Relaxed structures: Cd5SSeTe3

One point defect at a time was put into Cd5SSeTe3: Cd vacancy (next to 1 Se and 3 Te); S-on-Te antisite (site 1 of 3); Se interstitial. The perfect cell has 30 atoms. Its lattice was held, and the atoms relaxed.

Cd5SSeTe3 (Cm), relaxed in r2SCAN (VASP):
{"group": "Cm", "cell": {"a": 7.764, "b": 4.483, "c": 18.502, "beta": 98.04}, "sites": [["Cd", "2a", 0.0037, 0, 0.0108], ["Cd", "2a", 0.0992, 0.5, 0.7979], ["Cd", "2a", 0.2034, 0, 0.6098], ["Cd", "2a", 0.2992, 0.5, 0.3978], ["Cd", "2a", 0.395, 0, 0.185], ["S", "2a", 0.0499, 0, 0.1497], ["Se", "2a", 0.2515, 0, 0.7547], ["Te", "2a", 0.151, 0.5, 0.9526], ["Te", "2a", 0.3507, 0.5, 0.5518], ["Te", "2a", 0.4465, 0, 0.3398]]}

Cd5SSeTe3 (Cm), relaxed in PBEsol (VASP):
{"group": "Cm", "cell": {"a": 7.692, "b": 4.441, "c": 18.331, "beta": 98.04}, "sites": [["Cd", "2a", 0.105, 0.5, 0.8151], ["Cd", "2a", 0.2009, 0, 0.6022], ["Cd", "2a", 0.2966, 0.5, 0.3903], ["Cd", "2a", 0.4008, 0, 0.202], ["Cd", "2a", 0.4962, 0.5, 0.989], ["S", "2a", 0.45, 0.5, 0.8499], ["Se", "2a", 0.2486, 0.5, 0.2453], ["Te", "2a", 0.0536, 0.5, 0.6603], ["Te", "2a", 0.1493, 0, 0.4484], ["Te", "2a", 0.349, 0, 0.0474]]}

A neutral Cd vacancy (next to 1 Se and 3 Te) in Cd5SSeTe3 (Cm), 30-atom cell, spin-polarized, relaxed in r2SCAN (VASP):
29
Lattice="6.7238 -3.882 0 6.7238 3.882 0 -2.2413 1.294 18.3205" pbc="T T T"
Te 2.247 -1.297 0.919
Te 6.729 -1.297 0.919
Te 4.477 2.591 0.921
Cd 6.732 -1.204 3.833
Cd 4.569 2.538 3.834
Cd 8.892 2.536 3.833
Se 4.49 -2.591 4.544
Se 2.248 1.289 4.544
Se 6.73 1.29 4.709
Cd 4.479 -2.587 7.238
Cd 2.238 1.296 7.238
Te 4.718 0.138 8.106
Te 8.72 0.142 8.099
Te 6.722 3.609 8.106
Cd -0.002 0.008 10.887
Cd 4.474 -0.002 10.887
Cd 8.965 0 10.882
Te 2.24 -1.292 12.038
Te 6.721 -1.293 12.038
Te 4.477 2.591 12.036
Cd 2.245 -1.29 14.891
Cd 6.722 -1.299 14.891
Cd 4.474 2.593 14.888
S 4.481 -2.587 15.578
S 2.24 1.295 15.578
S 6.721 1.296 15.562
Cd 2.249 1.297 18.138
Cd 6.719 1.297 18.121
Cd 11.207 1.286 18.138

A neutral Cd vacancy (next to 1 Se and 3 Te) in Cd5SSeTe3 (Cm), 30-atom cell, spin-polarized, relaxed in PBEsol (VASP):
29
Lattice="6.6616 -3.8461 0 6.6616 3.8461 0 -2.2205 1.282 18.151" pbc="T T T"
Te 6.666 -1.283 0.926
Te 4.438 2.566 0.927
Te 8.885 2.561 0.926
Cd 6.669 -1.186 3.81
Cd 4.532 2.512 3.81
Cd 8.803 2.509 3.81
Se 4.448 -2.567 4.512
Se 2.227 1.277 4.512
Se 6.668 1.278 4.735
Cd 4.437 -2.562 7.194
Cd 2.217 1.284 7.194
Te 4.722 0.164 8.009
Te 8.591 0.168 8.003
Te 6.66 3.521 8.009
Cd -0.002 0.001 10.765
Cd 4.439 0.001 10.765
Cd 8.878 0.002 10.761
Te 2.224 -1.278 11.912
Te 6.66 -1.287 11.912
Te 4.432 2.569 11.911
Cd 2.225 -1.278 14.742
Cd 6.66 -1.288 14.742
Cd 4.433 2.569 14.741
S 4.44 -2.563 15.431
S 2.219 1.282 15.431
S 6.66 1.283 15.414
Cd 2.226 1.285 17.969
Cd 6.658 1.284 17.954
Cd 11.103 1.276 17.969

A neutral S-on-Te antisite (site 1 of 3) in Cd5SSeTe3 (Cm), 30-atom cell, relaxed in r2SCAN (VASP):
30
Lattice="6.7238 -3.882 0 6.7238 3.882 0 -2.2413 1.294 18.3205" pbc="T T T"
Te 6.738 -1.285 0.84
Te 4.482 2.571 0.84
Te 2.226 -1.285 0.853
Cd 2.24 -1.293 3.711
Cd 6.726 -1.293 3.693
Cd 4.483 2.586 3.693
Se 4.488 -2.591 4.52
Se 2.242 1.3 4.528
Se 6.719 1.291 4.528
Cd 4.489 -2.591 7.192
Cd 2.241 1.3 7.198
Cd 6.719 1.291 7.198
Te 0.015 -0.009 8.291
Te 4.467 -0.011 8.29
Te 8.967 0.019 8.29
Cd 0.174 -0.1 11.142
Cd 4.31 -0.101 11.141
Cd 8.966 0.2 11.141
S 2.242 -1.294 12.109
Te 6.725 -1.294 12.052
Te 4.483 2.587 12.052
Cd 2.241 -1.294 14.737
Cd 6.723 -1.293 14.881
Cd 4.481 2.588 14.881
S 4.459 -2.574 15.511
S 2.24 1.267 15.511
S 6.747 1.309 15.511
Cd 4.462 -2.576 18.072
Cd 2.238 1.267 18.071
Cd 6.745 1.31 18.071

A neutral S-on-Te antisite (site 1 of 3) in Cd5SSeTe3 (Cm), 30-atom cell, relaxed in PBEsol (VASP):
30
Lattice="6.6616 -3.8461 0 6.6616 3.8461 0 -2.2205 1.282 18.151" pbc="T T T"
Te 2.205 -1.273 0.847
Te 6.675 -1.273 0.832
Te 4.44 2.548 0.832
Cd 2.219 -1.281 3.677
Cd 6.664 -1.281 3.657
Cd 4.442 2.561 3.657
Se 4.447 -2.568 4.479
Se 2.221 1.288 4.487
Se 6.657 1.278 4.487
Cd 4.446 -2.567 7.127
Cd 2.22 1.287 7.135
Cd 6.657 1.279 7.135
Te 0.014 -0.008 8.219
Te 4.426 -0.011 8.218
Te 8.884 0.018 8.218
Cd 0.174 -0.1 11.04
Cd 4.269 -0.101 11.039
Cd 8.883 0.2 11.039
Te 6.663 -1.282 11.938
Te 4.442 2.563 11.938
S 2.221 -1.282 11.999
Cd 2.221 -1.282 14.605
Cd 6.66 -1.281 14.743
Cd 4.44 2.565 14.743
S 4.419 -2.551 15.363
S 2.219 1.256 15.362
S 6.683 1.296 15.362
Cd 4.422 -2.553 17.901
Cd 2.216 1.256 17.9
Cd 6.682 1.299 17.9

A neutral Se interstitial in Cd5SSeTe3 (Cm), 30-atom cell, relaxed in r2SCAN (VASP):
31
Lattice="6.7238 -3.882 0 6.7238 3.882 0 -2.2413 1.294 18.3205" pbc="T T T"
Cd 6.591 -3.78 0.164
Te 2.214 -1.199 0.832
Te 6.655 -1.151 0.987
Te 4.325 2.628 1.069
Cd 2.216 -1.274 3.673
Cd 6.703 -1.248 3.802
Cd 4.409 2.569 3.866
Se 4.45 -2.568 4.471
Se 6.709 1.339 4.527
Se 2.174 1.274 4.562
Cd 11.232 1.277 7.1
Cd 2.237 1.251 7.208
Cd 6.74 1.3 7.172
Te 8.996 -0.004 8.147
Te 4.506 -0.046 8.168
Te 6.717 3.869 8.229
Cd 9.094 -0.011 10.941
Cd 4.585 -0.202 10.97
Cd 6.884 3.787 11.04
Te 4.576 2.431 11.847
Te 6.907 -1.346 11.996
Te 9.073 2.506 12.173
Cd 4.568 2.315 14.636
Se -1.615 1.124 14.656
Cd 7.151 -1.029 14.844
Cd 1.913 -1.037 14.972
S 2.378 1.392 15.612
S 6.651 1.303 15.656
S 10.163 1.148 16.138
Cd 2.235 1.44 18.147
Cd 6.657 1.354 18.195

A neutral Se interstitial in Cd5SSeTe3 (Cm), 30-atom cell, relaxed in PBEsol (VASP):
31
Lattice="6.6616 -3.8461 0 6.6616 3.8461 0 -2.2205 1.282 18.151" pbc="T T T"
Cd 6.547 -3.733 0.099
Te 2.201 -1.165 0.834
Te 6.604 -1.143 0.973
Te 4.308 2.624 1.039
Cd 2.194 -1.253 3.647
Cd 6.642 -1.244 3.765
Cd 4.375 2.548 3.813
Se 11.068 1.301 4.432
Se 2.16 1.27 4.526
Se 6.648 1.323 4.482
Cd 11.109 1.262 7.043
Cd 6.666 1.289 7.106
Cd 2.206 1.245 7.153
Te 4.455 -0.046 8.099
Te 8.895 -0.003 8.094
Te 6.641 3.833 8.16
Cd 4.533 -0.225 10.871
Cd 8.991 -0.039 10.863
Cd 6.818 3.717 10.941
Te 4.524 2.387 11.745
Te 6.82 -1.372 11.911
Te 8.987 2.458 12.078
Se 5.06 -2.666 14.402
Cd 4.54 2.333 14.512
Cd 7.098 -1.006 14.746
Cd 1.913 -1.025 14.856
S 6.597 1.317 15.525
S 2.371 1.381 15.474
S 10.068 1.063 15.942
Cd 2.226 1.435 17.984
Cd 6.601 1.365 18.041
